Relaxed structures: BaSrMgWO6

In BaSrMgWO6, every W atom was replaced by Te or Re. Each began in the structure of BaSrMgWO6, and the atoms and the lattice relaxed within its symmetry.

BaSrMgTeO6 (F-43m), relaxed in PBE (VASP):
{"group": "F-43m", "cell": {"a": 8.131}, "sites": [["Ba", "4c", 0.25, 0.25, 0.25], ["Mg", "4b", 0, 0, 0.5], ["O", "24f", 0, 0, 0.2403], ["Sr", "4d", 0.25, 0.25, 0.75], ["Te", "4a", 0, 0, 0]]}
